Trigonal PbSi4CGe4 from first principles

PbSi4CGe4 was built from SnSi4CGe4 (R3m; itself made from SiGe by substitution) by replacing Sn by Pb.

Method
The geometry is from PBEsol (VASP, 520 eV cutoff) under symmetry constraints. Values from the machine-learned potential MACE-MPA-0 follow a separate relaxation.

Computing times, on virtual CPUs of a shared server
Method | k-points | One run
PBEsol (VASP) | 10×10×10 | 2.4 min on 8 CPUs
r2SCAN+rVV10 (VASP) | 10×10×10 | 18 min on 8 CPUs
MACE-MPA-0 | n/a | under 1 s on 1 CPU
One run is the wall time to compute the 10-atom cell from scratch, at fixed geometry with those k-points, plus any analysis of its bands, orbitals and charges, which differs between methods.

An atom moved by 0.9 Å as the cell relaxed, so its bonds may not be those that it was built with. The cell's proportions changed by 28% as it relaxed. A machine-learned potential finds that this structure, once disturbed, distorts and gains at least 109 meV per atom. The density of states is a broadened average over interpolated bands, and can be 20% or more from the value at the Fermi level itself. The formation energy's elemental references include diamond-cubic C.

Structure
The crystal is trigonal (R3m). Its primitive cell in fractional coordinates:
a, b, c = 3.532, 3.532, 18.959 Å; α, β, γ = 90°, 95.35°, 120°
C 0.9324 0.4662 0.3986
Si 0.9824 0.9912 0.9736
Si 0.1919 0.5959 0.7878
Si 0.404 0.202 0.6061
Si 0.6135 0.8068 0.4203
Ge 0.2754 0.6377 0.9132
Ge 0.4875 0.2437 0.7312
Ge 0.6992 0.8496 0.5489
Ge 0.0684 0.0342 0.1027
Pb 0.8452 0.4226 0.2677

Properties
Property | PBEsol | MACE-MPA-0
Formation energy (eV/atom) | 0.396 | 0.367
Volume per atom (Å³) | 20.37 | 21.65
Density of states at E_F (states/eV per atom) | 0.23 | n/a

It has no band gap in PBEsol, and the states at the Fermi level are mainly Ge p and Si p.

Stability
At 0 K, MACE-MPA-0 finds it unstable against strain. In PBEsol it is unstable against its elements.